Relaxed structures: La2Cl3Br3

The amount of Se in La2Cl3Br3 was varied, by putting it in place of one Cl atom (next to 4 Br, 4 Cl and 3 La) in cells of 32 and 16 atoms. In each cell the atoms and the lattice relaxed.

Se substituting for Cl (next to 4 Br, 4 Cl and 3 La) in La2Cl3Br3 (Pm), 8.33% Se, spin-polarized, relaxed in PBEsol (VASP):
32
Lattice="0 8.7776 0 7.8143 -4.3888 -0.158 0.2737 0 -13.1233" pbc="T T T"
Cl 5.218 -2.18 -12.607
Cl 5.218 2.18 -12.607
Br 2.037 2.2 -11.263
Br 2.037 6.578 -11.263
La 4.121 0 -11.012
La 4.151 4.389 -11.018
Br 7.178 0 -10.89
Br 7.193 4.389 -10.879
Cl 5.009 -2.195 -9.261
Cl 5.009 2.195 -9.261
La 7.984 -2.154 -8.911
La 7.984 2.154 -8.911
Br 2.352 4.389 -8.461
Br 2.278 0 -8.445
Cl 6.839 0 -7.335
Se 6.886 4.389 -7.27
Cl 1.169 2.179 -5.955
Cl 1.169 6.599 -5.955
Br 5.789 -2.183 -4.719
Br 5.789 2.183 -4.719
La 7.904 0 -4.535
La 7.898 4.389 -4.401
Br 3.135 0 -4.16
Br 3.151 4.389 -4.182
Cl 0.969 2.231 -2.585
Cl 0.969 6.546 -2.585
La 3.93 2.191 -2.202
La 3.93 6.587 -2.202
Br 6.086 0 -1.959
Br 6.085 4.389 -1.918
Cl 2.774 0 -0.675
Cl 2.799 4.389 -0.669

Se substituting for Cl (next to 4 Br, 4 Cl and 3 La) in La2Cl3Br3 (Pm), 16.7% Se, spin-polarized, relaxed in PBEsol (VASP):
16
Lattice="7.8179 0 -0.1726 3.7605 4.3961 6.5247 3.7605 -4.3961 6.5247" pbc="T T T"
La 3.87 0 2.078
Br 6.914 0 2.253
Cl 4.733 -2.136 3.899
Cl 4.733 2.136 3.899
La 7.705 -2.225 4.243
La 7.705 2.225 4.243
Br 9.808 0 4.54
Se 6.608 0 5.886
Cl 8.693 -2.177 7.046
Cl 8.693 2.177 7.046
Br 5.517 -2.205 8.44
Br 5.517 2.205 8.44
La 7.608 0 8.763
Br 10.658 0 8.804
Br 13.639 0 11.096
Cl 10.31 0 12.336
